Relaxed structures: Bi2SbGaTe6

Sheets with different numbers of (100) layers were taken from layered Bi2SbGaTe6, stacked as in the bulk. Indices refer to the conventional cell of the ordered crystal (Cm). Each sheet stands free in vacuum, and its atoms and in-plane lattice relaxed.

Bi2SbGaTe6 (Cm), relaxed in rev-vdW-DF2 (Quantum ESPRESSO):
{"group": "Cm", "cell": {"a": 20.436, "b": 4.291, "c": 7.495, "beta": 98.42}, "sites": [["Bi", "2a", 0.0936, 0.5, 0.1997], ["Bi", "2a", 0.4074, 0.5, 0.3013], ["Ga", "2a", 0.1122, 0, 0.6808], ["Sb", "2a", 0.3951, 0, 0.8012], ["Te", "2a", 0.0087, 0.5, 0.5317], ["Te", "2a", 0.1732, 0.5, 0.8809], ["Te", "2a", 0.1849, 0, 0.4022], ["Te", "2a", 0.3132, 0.5, 0.6054], ["Te", "2a", 0.3147, 0, 0.1017], ["Te", "2a", 0.4969, 0.5, 0.9952]]}

Bi2SbGaTe6 (Cm), relaxed in r2SCAN+rVV10 (VASP):
{"group": "Cm", "cell": {"a": 21.041, "b": 4.246, "c": 7.465, "beta": 98.21}, "sites": [["Bi", "2a", 0.0905, 0.5, 0.1979], ["Bi", "2a", 0.4104, 0.5, 0.3039], ["Ga", "2a", 0.1107, 0, 0.6723], ["Sb", "2a", 0.3968, 0, 0.8032], ["Te", "2a", 0.0105, 0.5, 0.5338], ["Te", "2a", 0.1663, 0.5, 0.8741], ["Te", "2a", 0.1797, 0, 0.3987], ["Te", "2a", 0.3179, 0.5, 0.6103], ["Te", "2a", 0.3216, 0, 0.1065], ["Te", "2a", 0.4957, 0.5, 0.9994]]}

A sheet of Bi2SbGaTe6 (Cm), 1 layer, unstable to distortion according to a learned potential, relaxed in rev-vdW-DF2 (Quantum ESPRESSO):
10
Lattice="7.4312 0 0 0 4.2416 0 0 0 20.5183" pbc="T T F"
Te 5.043 0 6.451
Te 1.435 2.121 6.727
Ga 2.786 0 7.892
Bi 6.231 2.121 8.343
Te 3.475 2.121 10.008
Te 0.014 0 10.349
Bi 4.885 0 12.095
Sb 1.148 2.121 12.449
Te 6.064 2.121 13.969
Te 2.36 0 14.114

A sheet of Bi2SbGaTe6 (Cm), 1 layer, unstable to distortion according to a learned potential, relaxed in r2SCAN+rVV10 (VASP):
10
Lattice="7.4311 0 0 0 4.2188 0 0 0 20.5183" pbc="T T F"
Te 5.038 0 6.464
Te 1.45 2.109 6.756
Ga 2.802 0 7.88
Bi 6.232 2.109 8.345
Te 3.487 2.109 9.993
Te 7.42 0 10.362
Bi 4.885 0 12.09
Sb 1.143 2.109 12.453
Te 6.073 2.109 13.951
Te 2.342 0 14.102
